Orthorhombic Ag2TiS2Te from first principles

Ag2TiS2Te was derived from Ag2SnS2Te (Cmc21) by replacing Sn by Ti.

HSE06: hybrid DFT (VASP), gave the structure
r2SCAN: meta-GGA DFT (VASP), relaxed for itself
MACE-MPA-0: machine-learned potential, relaxed for itself
r2SCAN+rVV10: meta-GGA DFT (VASP), at the HSE06 geometry

Computing times, on virtual CPUs of a shared Intel Xeon server
Method | k-points | One run
HSE06 (VASP) | 3×3×3 | 14 min on 16 CPUs
r2SCAN (VASP) | 4×4×4 | 5.5 min on 2 CPUs
r2SCAN+rVV10 (VASP) | 4×4×4 | 6.4 min on 2 CPUs
MS0 (VASP) | 4×4×4 | 13 min on 2 CPUs
TPSSh (VASP) | 2×2×2 | 2.7 min on 8 CPUs
MACE-MPA-0 | n/a | under 1 s on 1 CPU
One run is the wall time to compute the 12-atom cell from scratch, at fixed geometry with those k-points, plus any analysis of its bands, orbitals and charges, which differs between methods. Semilocal runs correct the energies, forces and stresses of HSE06 (VASP) for a coarse k-mesh, and a single run's time leaves them out.

Spin-orbit coupling is left out of the properties listed below, though the crystal holds Te. The formation energy's elemental references include the S8 molecule. The HSE06 k-mesh is coarse, which can put its gap about 0.05 eV off.

Orthorhombic, Cmc21 (No. 36), with a = 11.897 Å, b = 7.335 Å, c = 7.079 Å
S 8b (0.1548, 0.169, 0.138)
Ag 8b (0.1811, 0.152, 0.495)
Ti 4a (0, 0.315, 0.055)
Te 4a (0, 0.661, 0.177)

Ti has 2 S at 2.21 and 2 Te at 2.68 Å; Ag has 3 S at 2.55 to 2.58 and 1 Te at 2.86 Å.

Band gap (eV): HSE06 gives 1.50, r2SCAN gives 0.81, r2SCAN+rVV10 gives 0.87
Formation energy (eV/atom): HSE06 gives −0.598, r2SCAN gives −0.608, MACE-MPA-0 gives −0.505
Volume per atom (Å³): HSE06 gives 25.74, r2SCAN gives 25.36, MACE-MPA-0 gives 26.35
Bulk modulus (GPa): MACE-MPA-0 gives 33
Harmonic-mean electron mass (m_e): r2SCAN gives 1.216
Harmonic-mean hole mass (m_e): r2SCAN gives 0.68

In HSE06 the gap is indirect.

At 0 K, MACE-MPA-0 finds no imaginary vibration at the zone centre.